Relaxed structures from a DFT study of interstitial Zn in InAs (F-43m)

They can include metastable forms and reference structures, such as a clean host or a free molecule. Learned potentials proposed many of the starting structures, and made any amorphous part.

A periodic cell (As27In27Zn, charge +2), relaxed in r2SCAN+rVV10:
55
Lattice="9.1235 0 -9.1235 0 9.1235 -9.1235 9.1235 9.1235 0" pbc="T T T"
As 13.718 13.647 -16.757
As 10.696 10.629 -16.741
As 16.746 16.686 -16.748
As 10.657 7.572 -13.696
As 7.625 10.63 -13.672
As 13.718 10.602 -13.719
As 16.757 13.646 -13.72
As 10.682 13.682 -13.669
As 13.696 16.686 -13.691
In 6.218 6.07 -12.174
In 9.155 9.093 -12.183
In 12.183 12.027 -12.172
Zn 12.187 15.22 -12.183
As 10.662 4.544 -10.666
As 13.692 7.576 -10.662
As 16.741 10.628 -10.692
As 13.675 13.683 -10.683
As 10.673 16.678 -10.68
As 7.634 7.614 -10.63
As 4.598 10.636 -10.637
As 10.635 10.604 -10.633
As 7.595 13.645 -10.639
In 9.16 6.067 -9.158
In 9.106 0.036 -9.099
In 6.151 2.99 -9.09
In 6.107 9.123 -9.12
In 12.184 9.091 -9.147
In 9.138 12.155 -9.132
In 3.061 6.071 -9.023
As 7.617 4.592 -7.617
As 4.601 7.61 -7.596
As 10.633 7.607 -7.631
As 7.618 10.643 -7.615
As 13.673 10.627 -7.623
As 10.646 13.646 -7.599
In 12.181 6.068 -6.207
In 6.15 0.036 -6.144
In 3.064 3.037 -6.08
In 9.095 2.991 -6.149
In 0.027 6.067 -6.088
In 6.073 6.062 -6.07
In 3.048 9.088 -6.076
In 9.128 9.121 -6.105
In 6.098 12.147 -6.096
As 4.567 4.543 -4.565
As 7.597 7.608 -4.602
As 10.639 10.636 -4.601
In 3.06 0.088 -3.058
In 0.033 3.039 -3.058
In 6.083 3.036 -3.056
In 3.055 6.067 -3.053
In 9.02 6.067 -3.055
In 6.082 9.09 -3.046
In 3.06 3.044 -0.032
In 6.085 6.072 -0.025

A periodic cell (As27In27Zn), relaxed in r2SCAN+rVV10:
55
Lattice="9.1235 0 -9.1235 0 9.1235 -9.1235 9.1235 9.1235 0" pbc="T T T"
As 10.637 10.673 -16.709
As 13.72 13.694 -16.735
As 16.721 16.755 -16.719
In 9.134 6.119 -15.2
In 12.164 9.16 -15.182
As 10.635 7.634 -13.671
As 7.583 10.673 -13.675
As 13.674 10.687 -13.667
Zn 13.662 13.561 -13.698
As 16.742 13.682 -13.724
As 13.67 16.778 -13.677
As 10.614 13.702 -13.635
In 9.112 3.07 -12.162
In 9.069 9.12 -12.177
In 15.187 9.155 -12.151
In 15.187 15.205 -12.158
In 12.145 6.111 -12.144
In 12.038 12.105 -12.028
As 10.633 4.575 -10.631
As 7.576 7.586 -10.648
As 13.67 7.629 -10.634
As 10.552 10.567 -10.559
As 4.543 10.667 -10.635
As 16.714 10.672 -10.633
As 7.58 13.703 -10.638
As 13.635 13.682 -10.591
As 10.631 16.745 -10.621
In 6.039 9.112 -9.152
In 9.117 0.04 -9.11
In 6.069 3.062 -9.1
In 12.167 3.074 -9.101
In 3.021 6.107 -9.081
In 9.105 6.081 -9.122
In 15.209 6.121 -9.13
In 12.181 9.128 -9.075
In 9.111 12.216 -9.103
As 7.669 10.547 -7.672
As 7.597 4.577 -7.588
As 4.55 7.628 -7.583
As 10.618 7.607 -7.605
As 13.676 10.668 -7.579
As 10.639 13.702 -7.573
In 6.19 12.074 -6.188
In 6.078 0.036 -6.07
In 3.039 3.066 -6.054
In 9.122 3.07 -6.054
In 6.085 6.112 -6.074
In 12.142 6.123 -6.09
In 9.152 9.122 -6.032
As 4.551 4.6 -4.549
As 7.588 7.629 -4.541
As 10.644 10.667 -4.538
In 3.028 0.027 -3.02
In 6.059 3.067 -3.031
In 9.094 6.114 -3.011

A periodic cell (As27In27Zn, charge -2), relaxed in r2SCAN+rVV10:
55
Lattice="9.1235 0 -9.1235 0 9.1235 -9.1235 9.1235 9.1235 0" pbc="T T T"
In 12.248 12.235 -18.156
In 15.246 15.227 -18.207
As 10.697 10.691 -16.672
As 16.775 16.788 -16.711
As 13.756 13.735 -16.616
In 12.227 9.176 -15.145
In 9.215 12.239 -15.122
Zn 13.407 13.362 -13.974
As 16.859 13.665 -13.771
As 10.686 7.607 -13.677
As 7.637 10.676 -13.676
As 13.646 16.904 -13.723
As 13.751 10.685 -13.629
As 10.749 13.739 -13.609
In 14.891 14.911 -12.473
In 8.991 8.973 -12.191
In 12.202 6.113 -12.122
In 15.259 9.153 -12.109
In 6.112 12.172 -12.132
In 9.151 15.224 -12.12
In 12.068 12.025 -11.948
As 7.375 7.351 -10.875
As 10.69 4.567 -10.608
As 13.725 7.63 -10.597
As 10.486 10.479 -10.613
As 4.571 10.671 -10.609
As 16.766 10.728 -10.607
As 7.611 13.717 -10.628
As 10.656 16.787 -10.599
As 13.6 13.661 -10.508
In 6.061 8.973 -9.256
In 9.01 6.073 -9.238
In 9.106 12.153 -9.15
In 9.159 0.082 -9.089
In 6.077 3.083 -9.072
In 3.008 6.111 -9.059
In 12.159 9.137 -9.116
As 7.647 10.477 -7.769
As 10.521 7.631 -7.724
As 7.639 4.568 -7.556
As 4.571 7.607 -7.563
As 13.676 10.66 -7.6
As 10.64 13.655 -7.613
In 12.088 6.309 -6.154
In 6.311 12.022 -6.188
In 6.115 0.073 -6.093
In 3.056 3.068 -6.07
In 0.07 6.107 -6.117
In 9.131 9.137 -6.086
In 6.124 6.114 -6.044
As 10.649 10.663 -4.573
As 4.586 4.573 -4.537
As 7.647 7.63 -4.52
In 0.05 3.085 -3.05
In 3.027 0.073 -3.01

A periodic cell (As27In27Zn, charge -1, atomic moments summing to 0.6 μB), relaxed in r2SCAN+rVV10:
55
Lattice="9.1235 0 -9.1235 0 9.1235 -9.1235 9.1235 9.1235 0" pbc="T T T"
In 9.16 9.192 -18.212
In 12.232 12.23 -18.173
In 15.253 15.236 -18.215
As 10.691 10.691 -16.68
As 16.774 16.775 -16.705
As 13.751 13.731 -16.64
In 12.218 9.176 -15.155
In 9.201 12.233 -15.139
Zn 13.412 13.375 -13.969
As 16.856 13.655 -13.758
As 10.684 7.616 -13.675
As 7.634 10.681 -13.677
As 13.654 16.88 -13.716
As 13.74 10.688 -13.637
As 10.73 13.734 -13.618
In 14.913 14.917 -12.444
In 8.997 8.989 -12.194
In 12.196 6.11 -12.131
In 15.256 9.152 -12.114
In 6.105 12.176 -12.142
In 9.148 15.234 -12.118
In 12.069 12.043 -11.948
As 7.388 7.379 -10.862
As 10.683 4.575 -10.612
As 13.72 7.627 -10.608
As 10.497 10.489 -10.615
As 4.571 10.676 -10.613
As 16.764 10.709 -10.609
As 7.612 13.711 -10.631
As 10.663 16.775 -10.6
As 13.607 13.65 -10.506
In 9.013 6.078 -9.235
In 6.057 8.989 -9.249
In 6.088 3.068 -9.068
In 3.015 6.107 -9.052
In 12.168 9.137 -9.115
In 9.113 12.157 -9.141
As 7.642 10.487 -7.755
As 10.526 7.633 -7.721
As 7.635 4.574 -7.564
As 4.572 7.616 -7.566
As 13.679 10.652 -7.596
As 10.64 13.656 -7.606
In 12.091 6.306 -6.154
In 6.309 12.041 -6.186
In 6.116 0.067 -6.087
In 3.059 3.063 -6.068
In 0.072 6.105 -6.103
In 6.116 6.109 -6.053
In 9.133 9.135 -6.077
As 10.652 10.655 -4.57
As 4.582 4.577 -4.543
As 7.636 7.626 -4.527
In 3.034 0.068 -3.01
In 0.055 3.071 -3.039

A periodic cell (As27In27Zn, charge +1, atomic moments summing to 0.6 μB), relaxed in r2SCAN+rVV10:
55
Lattice="9.1235 0 -9.1235 0 9.1235 -9.1235 9.1235 9.1235 0" pbc="T T T"
As 10.674 10.629 -16.751
As 13.716 13.655 -16.759
As 16.746 16.71 -16.743
As 10.659 7.582 -13.699
As 7.612 10.629 -13.688
As 13.716 10.607 -13.715
As 10.658 13.66 -13.695
As 16.757 13.655 -13.717
As 13.695 16.686 -13.693
In 6.19 6.07 -12.168
In 9.145 9.108 -12.191
In 12.181 12.056 -12.174
In 6.091 12.155 -12.179
Zn 12.185 15.213 -12.179
As 10.665 4.549 -10.667
As 13.698 7.582 -10.658
As 16.749 10.633 -10.674
As 13.698 13.666 -10.664
As 10.669 16.684 -10.67
As 7.636 7.611 -10.638
As 4.592 10.633 -10.643
As 10.642 10.607 -10.64
As 7.6 13.653 -10.641
In 6.127 2.992 -9.11
In 9.151 6.063 -9.147
In 6.106 9.119 -9.124
In 12.192 9.106 -9.138
In 18.236 9.127 -9.118
In 9.139 12.153 -9.134
In 6.1 15.205 -9.138
In 3.067 6.066 -9.049
As 7.615 4.574 -7.618
As 4.593 7.607 -7.598
As 10.641 7.605 -7.632
As 7.618 10.639 -7.614
As 13.688 10.629 -7.612
As 10.646 13.653 -7.601
In 12.173 6.063 -6.182
In 6.127 0.003 -6.127
In 3.062 3.031 -6.085
In 9.109 2.993 -6.129
In 0.019 6.078 -6.097
In 6.086 6.063 -6.08
In 3.043 9.108 -6.09
In 9.131 9.117 -6.101
In 6.096 12.153 -6.095
As 4.572 4.543 -4.569
As 7.598 7.608 -4.592
As 10.645 10.632 -4.592
In 3.061 0.054 -3.055
In 0.028 3.035 -3.056
In 3.061 6.073 -3.057
In 9.048 6.065 -3.061
In 6.094 9.108 -3.038
In 3.056 3.036 -0.025

A periodic cell (As64In64Zn, charge +2), relaxed in r2SCAN+rVV10:
129
Lattice="-12.1647 0 12.1647 0 12.1647 12.1647 -12.1647 12.1647 0" pbc="T T T"
In -0.043 0.047 0.042
In -3.041 3.037 0.011
In -6.037 6.042 0.044
In -9.123 9.121 0.136
In -3.04 0.005 3.04
In -6.071 3.038 3.041
In -0.012 3.038 3.041
In -3.041 6.066 3.042
In -9.117 6.075 3.064
In -12.169 9.127 3.062
In -6.079 9.117 3.066
In -9.128 12.166 3.064
As -4.564 4.56 4.565
As -7.604 7.602 4.57
As -10.644 10.642 4.569
As -13.685 13.681 4.563
In -6.038 0.048 6.036
In -0.044 6.043 6.038
In -3.041 3.038 6.073
In -9.12 3.062 6.078
In -12.163 6.086 6.085
In -6.084 6.081 6.084
In -15.186 9.127 6.079
In -9.124 9.122 6.09
In -3.067 9.117 6.078
In -12.165 12.162 6.083
In -6.087 12.161 6.086
In -9.131 15.182 6.079
As -7.605 4.566 7.605
As -10.645 7.602 7.603
As -4.569 7.601 7.604
As -13.68 10.641 7.605
As -7.603 10.643 7.603
As -16.723 13.686 7.621
As -10.645 13.676 7.605
As -13.686 16.723 7.616
In -9.124 0.132 9.122
In -12.169 3.062 9.126
In -6.08 3.061 9.12
In -15.184 6.075 9.13
In -9.124 6.089 9.124
In -3.064 6.074 9.118
In -18.11 9.122 9.125
In -12.158 9.122 9.124
In -6.09 9.122 9.124
In -0.137 9.12 9.122
In -15.185 12.166 9.121
In -9.124 12.156 9.124
In -3.065 12.165 9.127
In -12.17 15.182 9.118
In -6.079 15.182 9.13
In -9.125 18.108 9.126
As -10.643 4.566 10.643
As -13.678 7.602 10.644
As -7.603 7.601 10.645
As -10.645 10.643 10.645
As -4.568 10.641 10.644
As -7.604 13.676 10.645
As -16.698 10.667 10.674
As -19.744 13.71 10.669
As -13.685 13.684 10.651
As -16.728 16.726 10.65
As -10.668 16.694 10.671
As -13.715 19.74 10.667
In -9.128 3.062 12.169
In -12.164 6.081 12.163
In -6.086 6.085 12.162
In -15.182 9.117 12.17
In -9.124 9.122 12.158
In -3.062 9.126 12.169
In -18.236 12.176 12.178
In -12.162 12.161 12.161
In -6.084 12.161 12.165
In -15.206 15.207 12.164
In -9.118 15.181 12.171
In -12.173 18.238 12.174
As -13.683 4.56 13.683
As -16.721 7.618 13.691
As -10.644 7.602 13.679
As -7.605 10.641 13.68
As -19.741 10.666 13.715
As -13.685 10.651 13.685
As -22.791 13.686 13.689
As -16.721 13.692 13.692
As -10.65 13.684 13.686
As -4.562 13.68 13.684
As -19.763 16.726 13.685
As -13.69 16.724 13.69
As -7.615 16.722 13.687
As -10.666 19.74 13.715
As -16.727 19.763 13.686
As -13.684 22.793 13.685
In -9.131 6.075 15.184
In -12.17 9.117 15.182
In -6.08 9.126 15.186
In -15.207 12.164 15.206
In -9.121 12.165 15.184
In -18.249 15.207 15.208
In -12.165 15.207 15.205
In -15.207 18.248 15.206
As -13.691 7.619 16.722
As -16.728 10.651 16.727
As -10.672 10.666 16.699
As -19.763 13.685 16.728
As -13.693 13.693 16.721
As -7.622 13.687 16.722
As -22.796 16.722 16.725
As -16.724 16.724 16.724
As -10.65 16.726 16.727
As -19.747 19.741 16.699
As -13.686 19.763 16.727
As -16.725 22.793 16.726
In -9.126 9.121 18.113
In -12.178 12.175 18.235
In -15.208 15.207 18.249
In -18.241 18.237 18.24
As -13.714 10.666 19.74
As -10.67 13.71 19.742
As -19.745 16.695 19.746
As -16.698 19.74 19.746
As -16.728 13.685 19.763
As -13.685 16.727 19.762
As -22.784 19.786 19.795
As -19.785 22.783 19.787
Zn -21.285 21.306 21.286
As -13.689 13.686 22.79
As -16.725 16.722 22.796
As -19.793 19.787 22.784
As -22.788 22.78 22.787

A periodic cell (As64In64Zn, charge +1, atomic moments summing to 0.6 μB), relaxed in r2SCAN+rVV10:
129
Lattice="-12.1647 0 12.1647 0 12.1647 12.1647 -12.1647 12.1647 0" pbc="T T T"
In -0.036 0.03 0.037
In -3.039 3.039 0.006
In -6.045 6.041 0.038
In -9.12 9.115 0.11
In -3.041 0.006 3.041
In -6.077 3.039 3.044
In -0.006 3.039 3.039
In -3.041 6.077 3.042
In -9.119 6.075 3.062
In -12.168 9.124 3.062
In -6.077 9.117 3.06
In -9.127 12.168 3.06
As -4.564 4.564 4.564
As -7.604 7.603 4.569
As -10.642 10.641 4.569
As -13.683 13.683 4.565
In -6.045 0.032 6.046
In -0.037 6.041 6.047
In -3.044 3.039 6.077
In -9.119 3.056 6.08
In -12.159 6.083 6.088
In -6.084 6.082 6.084
In -15.186 9.125 6.079
In -9.123 9.122 6.089
In -3.059 9.117 6.078
In -12.163 12.163 6.085
In -6.085 12.159 6.086
In -9.128 15.185 6.077
As -7.605 4.567 7.605
As -10.643 7.603 7.604
As -4.568 7.603 7.605
As -13.679 10.641 7.605
As -7.604 10.643 7.604
As -16.722 13.687 7.616
As -10.642 13.678 7.605
As -13.692 16.717 7.615
In -9.124 0.102 9.124
In -12.168 3.056 9.129
In -6.08 3.056 9.119
In -15.186 6.075 9.129
In -9.124 6.088 9.124
In -3.062 6.075 9.12
In -18.138 9.116 9.128
In -12.159 9.123 9.124
In -6.089 9.123 9.123
In -0.109 9.115 9.121
In -15.188 12.168 9.121
In -9.124 12.157 9.124
In -3.059 12.167 9.128
In -12.171 15.185 9.121
In -6.077 15.185 9.129
In -9.123 18.136 9.126
As -10.643 4.567 10.642
As -13.679 7.604 10.643
As -7.604 7.603 10.643
As -10.643 10.642 10.644
As -4.569 10.641 10.643
As -7.605 13.678 10.643
As -16.702 10.662 10.666
As -19.747 13.705 10.665
As -13.685 13.683 10.652
As -16.728 16.723 10.651
As -10.665 16.698 10.666
As -13.711 19.742 10.666
In -9.128 3.056 12.168
In -12.164 6.083 12.164
In -6.087 6.084 12.16
In -15.188 9.117 12.171
In -9.124 9.123 12.159
In -3.061 9.124 12.168
In -18.238 12.171 12.175
In -12.161 12.159 12.163
In -6.084 12.162 12.164
In -15.206 15.205 12.166
In -9.12 15.185 12.172
In -12.172 18.236 12.173
As -13.684 4.564 13.683
As -16.722 7.612 13.69
As -10.643 7.603 13.679
As -13.685 10.649 13.686
As -7.605 10.641 13.679
As -19.747 10.662 13.711
As -22.796 13.686 13.69
As -16.721 13.688 13.69
As -10.651 13.682 13.687
As -4.565 13.683 13.683
As -19.761 16.724 13.684
As -13.689 16.72 13.69
As -7.614 16.718 13.693
As -10.665 19.742 13.712
As -16.727 19.758 13.685
As -13.691 22.792 13.692
In -9.128 6.075 15.186
In -12.17 9.117 15.189
In -6.079 9.125 15.187
In -15.206 12.163 15.207
In -9.119 12.167 15.19
In -18.246 15.205 15.206
In -12.165 15.204 15.207
In -15.206 18.244 15.207
As -13.689 7.612 16.723
As -16.726 10.648 16.727
As -10.665 10.662 16.703
As -19.76 13.683 16.727
As -13.69 13.688 16.722
As -7.614 13.686 16.723
As -22.797 16.718 16.72
As -16.723 16.721 16.724
As -10.65 16.723 16.728
As -19.747 19.743 16.701
As -13.684 19.757 16.728
As -16.72 22.793 16.72
In -9.128 9.115 18.141
In -12.175 12.171 18.239
In -15.206 15.204 18.247
In -18.24 18.237 18.241
As -13.71 10.661 19.748
As -10.664 13.705 19.747
As -19.747 16.698 19.748
As -16.7 19.743 19.747
As -16.726 13.683 19.761
As -13.683 16.724 19.762
As -22.803 19.766 19.775
As -19.775 22.793 19.776
Zn -21.286 21.302 21.289
As -13.689 13.686 22.797
As -16.72 16.718 22.798
As -19.773 19.767 22.804
As -22.8 22.792 22.801

A periodic cell (As27In27Zn, charge +2), relaxed in HSE06:
55
Lattice="9.1235 0 -9.1235 0 9.1235 -9.1235 9.1235 9.1235 0" pbc="T T T"
As 13.718 13.647 -16.757
As 10.696 10.629 -16.741
As 16.746 16.686 -16.748
As 10.657 7.572 -13.696
As 7.625 10.63 -13.672
As 13.718 10.602 -13.719
As 16.757 13.646 -13.72
As 10.682 13.682 -13.669
As 13.696 16.686 -13.691
In 6.218 6.07 -12.174
In 9.155 9.093 -12.183
In 12.183 12.027 -12.172
Zn 12.187 15.22 -12.183
As 10.662 4.544 -10.666
As 13.692 7.576 -10.662
As 16.741 10.628 -10.692
As 13.675 13.683 -10.683
As 10.673 16.678 -10.68
As 7.634 7.614 -10.63
As 4.598 10.636 -10.637
As 10.635 10.604 -10.633
As 7.595 13.645 -10.639
In 9.16 6.067 -9.158
In 9.106 0.036 -9.099
In 6.151 2.99 -9.09
In 6.107 9.123 -9.12
In 12.184 9.091 -9.147
In 9.138 12.155 -9.132
In 3.061 6.071 -9.023
As 7.617 4.592 -7.617
As 4.601 7.61 -7.596
As 10.633 7.607 -7.631
As 7.618 10.643 -7.615
As 13.673 10.627 -7.623
As 10.646 13.646 -7.599
In 12.181 6.068 -6.207
In 6.15 0.036 -6.144
In 3.064 3.037 -6.08
In 9.095 2.991 -6.149
In 0.027 6.067 -6.088
In 6.073 6.062 -6.07
In 3.048 9.088 -6.076
In 9.128 9.121 -6.105
In 6.098 12.147 -6.096
As 4.567 4.543 -4.565
As 7.597 7.608 -4.602
As 10.639 10.636 -4.601
In 3.06 0.088 -3.058
In 0.033 3.039 -3.058
In 6.083 3.036 -3.056
In 3.055 6.067 -3.053
In 9.02 6.067 -3.055
In 6.082 9.09 -3.046
In 3.06 3.044 -0.032
In 6.085 6.072 -0.025

A periodic cell (As27In27Zn, charge +1, net moment 1 μB), relaxed in HSE06:
55
Lattice="9.1235 0 -9.1235 0 9.1235 -9.1235 9.1235 9.1235 0" pbc="T T T"
As 10.674 10.629 -16.751
As 13.716 13.655 -16.759
As 16.746 16.71 -16.743
As 10.659 7.582 -13.699
As 7.612 10.629 -13.688
As 13.716 10.607 -13.715
As 10.658 13.66 -13.695
As 16.757 13.655 -13.717
As 13.695 16.686 -13.693
In 6.19 6.07 -12.168
In 9.145 9.108 -12.191
In 12.181 12.056 -12.174
In 6.091 12.155 -12.179
Zn 12.185 15.213 -12.179
As 10.665 4.549 -10.667
As 13.698 7.582 -10.658
As 16.749 10.633 -10.674
As 13.698 13.666 -10.664
As 10.669 16.684 -10.67
As 7.636 7.611 -10.638
As 4.592 10.633 -10.643
As 10.642 10.607 -10.64
As 7.6 13.653 -10.641
In 6.127 2.992 -9.11
In 9.151 6.063 -9.147
In 6.106 9.119 -9.124
In 12.192 9.106 -9.138
In 18.236 9.127 -9.118
In 9.139 12.153 -9.134
In 6.1 15.205 -9.138
In 3.067 6.066 -9.049
As 7.615 4.574 -7.618
As 4.593 7.607 -7.598
As 10.641 7.605 -7.632
As 7.618 10.639 -7.614
As 13.688 10.629 -7.612
As 10.646 13.653 -7.601
In 12.173 6.063 -6.182
In 6.127 0.003 -6.127
In 3.062 3.031 -6.085
In 9.109 2.993 -6.129
In 0.019 6.078 -6.097
In 6.086 6.063 -6.08
In 3.043 9.108 -6.09
In 9.131 9.117 -6.101
In 6.096 12.153 -6.095
As 4.572 4.543 -4.569
As 7.598 7.608 -4.592
As 10.645 10.632 -4.592
In 3.061 0.054 -3.055
In 0.028 3.035 -3.056
In 3.061 6.073 -3.057
In 9.048 6.065 -3.061
In 6.094 9.108 -3.038
In 3.056 3.036 -0.025

A periodic cell (As27In27Zn), relaxed in HSE06:
55
Lattice="9.1235 0 -9.1235 0 9.1235 -9.1235 9.1235 9.1235 0" pbc="T T T"
As 10.636 10.676 -16.708
As 13.715 13.696 -16.743
As 16.722 16.756 -16.716
In 9.134 6.112 -15.204
In 12.157 9.153 -15.187
As 10.633 7.63 -13.673
As 7.588 10.671 -13.673
As 13.677 10.669 -13.667
Zn 13.662 13.559 -13.697
As 16.751 13.684 -13.716
As 13.669 16.795 -13.678
As 10.608 13.701 -13.633
In 9.117 3.066 -12.161
In 9.074 9.118 -12.175
In 15.183 15.212 -12.157
In 12.148 6.112 -12.146
In 15.195 9.15 -12.147
In 12.043 12.099 -12.03
As 10.634 4.58 -10.631
As 7.579 7.589 -10.647
As 13.674 7.629 -10.631
As 10.559 10.573 -10.566
As 4.548 10.666 -10.632
As 16.715 10.675 -10.63
As 7.585 13.701 -10.636
As 13.633 13.686 -10.583
As 10.631 16.749 -10.622
In 9.117 0.038 -9.109
In 6.065 3.063 -9.099
In 12.164 3.07 -9.107
In 3.017 6.109 -9.079
In 9.104 6.082 -9.119
In 15.213 6.117 -9.13
In 6.045 9.111 -9.149
In 12.176 9.128 -9.079
In 9.112 12.208 -9.106
As 7.661 10.561 -7.664
As 7.594 4.58 -7.587
As 4.549 7.628 -7.584
As 10.619 7.61 -7.604
As 13.675 10.666 -7.582
As 10.638 13.698 -7.578
In 6.19 12.08 -6.186
In 6.077 0.039 -6.071
In 3.038 3.063 -6.058
In 9.117 3.071 -6.054
In 6.08 6.111 -6.071
In 12.139 6.128 -6.09
In 9.146 9.122 -6.039
As 4.551 4.595 -4.546
As 7.59 7.628 -4.543
As 10.64 10.665 -4.544
In 3.026 0.034 -3.021
In 6.064 3.063 -3.03
In 9.092 6.113 -3.01

A periodic cell (As27In27Zn, charge -2), relaxed in HSE06:
55
Lattice="9.1235 0 -9.1235 0 9.1235 -9.1235 9.1235 9.1235 0" pbc="T T T"
In 12.248 12.235 -18.156
In 15.246 15.227 -18.207
As 10.697 10.691 -16.672
As 16.775 16.788 -16.711
As 13.756 13.735 -16.616
In 12.227 9.176 -15.145
In 9.215 12.239 -15.122
Zn 13.407 13.362 -13.974
As 16.859 13.665 -13.771
As 10.686 7.607 -13.677
As 7.637 10.676 -13.676
As 13.646 16.904 -13.723
As 13.751 10.685 -13.629
As 10.749 13.739 -13.609
In 14.891 14.911 -12.473
In 8.991 8.973 -12.191
In 12.202 6.113 -12.122
In 15.259 9.153 -12.109
In 6.112 12.172 -12.132
In 9.151 15.224 -12.12
In 12.068 12.025 -11.948
As 7.375 7.351 -10.875
As 10.69 4.567 -10.608
As 13.725 7.63 -10.597
As 10.486 10.479 -10.613
As 4.571 10.671 -10.609
As 16.766 10.728 -10.607
As 7.611 13.717 -10.628
As 10.656 16.787 -10.599
As 13.6 13.661 -10.508
In 6.061 8.973 -9.256
In 9.01 6.073 -9.238
In 9.106 12.153 -9.15
In 9.159 0.082 -9.089
In 6.077 3.083 -9.072
In 3.008 6.111 -9.059
In 12.159 9.137 -9.116
As 7.647 10.477 -7.769
As 10.521 7.631 -7.724
As 7.639 4.568 -7.556
As 4.571 7.607 -7.563
As 13.676 10.66 -7.6
As 10.64 13.655 -7.613
In 12.088 6.309 -6.154
In 6.311 12.022 -6.188
In 6.115 0.073 -6.093
In 3.056 3.068 -6.07
In 0.07 6.107 -6.117
In 9.131 9.137 -6.086
In 6.124 6.114 -6.044
As 10.649 10.663 -4.573
As 4.586 4.573 -4.537
As 7.647 7.63 -4.52
In 0.05 3.085 -3.05
In 3.027 0.073 -3.01

A periodic cell (As27In27Zn, charge -1, net moment 1 μB), relaxed in HSE06:
55
Lattice="9.1235 0 -9.1235 0 9.1235 -9.1235 9.1235 9.1235 0" pbc="T T T"
In 9.158 9.183 -18.213
In 12.23 12.227 -18.174
In 15.253 15.234 -18.222
As 10.685 10.689 -16.685
As 13.753 13.733 -16.651
As 16.771 16.772 -16.703
In 12.214 9.176 -15.159
In 9.197 12.229 -15.14
Zn 13.415 13.382 -13.965
As 16.856 13.653 -13.757
As 10.682 7.618 -13.678
As 7.63 10.68 -13.679
As 13.652 16.873 -13.717
As 13.739 10.683 -13.637
As 10.719 13.735 -13.617
In 14.922 14.923 -12.437
In 9.004 8.999 -12.192
In 12.193 6.109 -12.133
In 15.255 9.151 -12.115
In 6.105 12.18 -12.142
In 9.143 15.232 -12.118
In 12.069 12.05 -11.95
As 7.401 7.397 -10.848
As 10.682 4.572 -10.613
As 13.719 7.625 -10.612
As 10.505 10.495 -10.611
As 4.569 10.679 -10.617
As 16.764 10.705 -10.608
As 7.613 13.711 -10.63
As 10.665 16.772 -10.603
As 13.609 13.65 -10.507
In 9.019 6.079 -9.229
In 6.057 9 -9.244
In 6.086 3.064 -9.071
In 3.017 6.103 -9.055
In 12.173 9.134 -9.115
In 9.114 12.16 -9.139
As 10.531 7.635 -7.716
As 7.645 10.494 -7.746
As 7.634 4.572 -7.567
As 4.571 7.617 -7.568
As 13.682 10.651 -7.595
As 10.643 13.658 -7.603
In 12.091 6.296 -6.154
In 6.306 12.048 -6.184
In 6.112 0.062 -6.084
In 3.058 3.059 -6.069
In 0.069 6.101 -6.102
In 6.113 6.108 -6.055
In 9.134 9.133 -6.072
As 10.654 10.654 -4.567
As 4.579 4.577 -4.544
As 7.633 7.625 -4.529
In 3.037 0.063 -3.013
In 0.053 3.067 -3.04

A periodic cell (As27In27Zn, charge +2), relaxed in DD-RSH-CAM:
55
Lattice="9.1235 0 -9.1235 0 9.1235 -9.1235 9.1235 9.1235 0" pbc="T T T"
As 13.718 13.648 -16.757
As 10.695 10.629 -16.738
As 16.746 16.688 -16.746
As 10.659 7.575 -13.695
As 7.624 10.63 -13.67
As 13.718 10.605 -13.718
As 16.758 13.648 -13.719
As 10.678 13.677 -13.678
As 13.697 16.693 -13.694
In 6.222 6.069 -12.176
In 9.154 9.092 -12.182
In 12.181 12.022 -12.174
Zn 12.185 15.217 -12.182
As 10.662 4.545 -10.664
As 13.694 7.576 -10.662
As 16.74 10.627 -10.691
As 13.684 13.677 -10.677
As 10.668 16.688 -10.672
As 7.635 7.611 -10.632
As 4.6 10.639 -10.636
As 10.638 10.605 -10.636
As 7.599 13.647 -10.639
In 9.159 6.066 -9.156
In 12.185 9.091 -9.15
In 9.099 0.041 -9.093
In 6.153 2.985 -9.088
In 6.109 9.121 -9.122
In 9.138 12.149 -9.133
In 3.059 6.068 -9.017
As 7.618 4.588 -7.616
As 4.6 7.609 -7.598
As 10.635 7.608 -7.633
As 7.619 10.641 -7.614
As 13.673 10.628 -7.622
As 10.642 13.648 -7.599
In 12.18 6.069 -6.215
In 6.152 0.039 -6.146
In 3.06 3.036 -6.082
In 9.093 2.986 -6.149
In 0.025 6.069 -6.087
In 6.076 6.064 -6.074
In 3.049 9.089 -6.077
In 9.128 9.118 -6.105
In 6.098 12.147 -6.096
As 4.57 4.544 -4.569
As 7.599 7.608 -4.599
As 10.639 10.639 -4.6
In 3.06 0.099 -3.058
In 0.031 3.037 -3.057
In 6.084 3.036 -3.056
In 3.055 6.065 -3.054
In 9.016 6.066 -3.056
In 6.082 9.09 -3.048
In 3.058 3.041 -0.031
In 6.087 6.071 -0.024
